Relaxed structures: CoCuAl

Films of CoCuAl with (110) faces were cut to different thicknesses. Each has the bulk's composition, and bare surfaces. The in-plane lattice was held at the bulk's, and all atoms relaxed.

CoCuAl (F-43m), relaxed in PBEsol (GPAW):
{"group": "F-43m", "cell": {"a": 5.474}, "sites": [["Al", "4c", 0.25, 0.25, 0.25], ["Co", "4d", 0.25, 0.25, 0.75], ["Cu", "4b", 0, 0, 0.5]]}

The (110) surface of CoCuAl (F-43m), 3.9 Å film, relaxed in PBEsol (GPAW):
6
Lattice="5.4744 0 0 0 3.871 0 0 0 14.9356" pbc="T T F"
Cu 0.135 1.935 6.152
Al 4.025 0 6.595
Co 1.315 0 6.989
Co 4.052 1.935 7.947
Al 1.288 1.935 8.341
Cu 2.872 0 8.783

The (110) surface of CoCuAl (F-43m), 5.8 Å film, relaxed in PBEsol (GPAW):
9
Lattice="5.4744 0 0 0 3.871 0 0 0 16.8711" pbc="T T F"
Cu 0.088 1.935 6.157
Co 1.321 0 6.562
Al 4.448 0 7.003
Cu 2.544 0 8.436
Al 0.994 1.935 8.436
Co 3.906 1.935 8.436
Al 4.448 0 9.868
Co 1.321 0 10.309
Cu 0.088 1.935 10.714

The (110) surface of CoCuAl (F-43m), 7.7 Å film, relaxed in PBEsol (GPAW):
12
Lattice="5.4744 0 0 0 3.871 0 0 0 18.8067" pbc="T T F"
Cu 0.561 1.935 6.548
Al 4.529 0 6.657
Co 2.942 1.935 6.678
Co 2.62 0 7.999
Cu 4.349 1.935 8.511
Al 1.422 1.935 8.847
Al 4.159 0 9.959
Cu 1.612 0 10.296
Co 5.357 1.935 10.808
Co 0.205 0 12.129
Al 1.792 1.935 12.15
Cu 3.299 0 12.259

The (110) surface of CoCuAl (F-43m), 9.7 Å film, relaxed in PBEsol (GPAW):
15
Lattice="5.4744 0 0 0 3.871 0 0 0 20.7422" pbc="T T F"
Cu 0.027 1.935 6.071
Co 1.352 0 6.527
Al 4.688 0 7.354
Al 1.144 1.935 8.207
Cu 2.585 0 8.437
Co 3.921 1.935 8.642
Co 1.315 0 10.371
Al 4.051 0 10.371
Cu 0.042 1.935 10.371
Co 3.921 1.935 12.101
Cu 2.585 0 12.305
Al 1.144 1.935 12.535
Al 4.688 0 13.388
Co 1.352 0 14.215
Cu 0.027 1.935 14.671
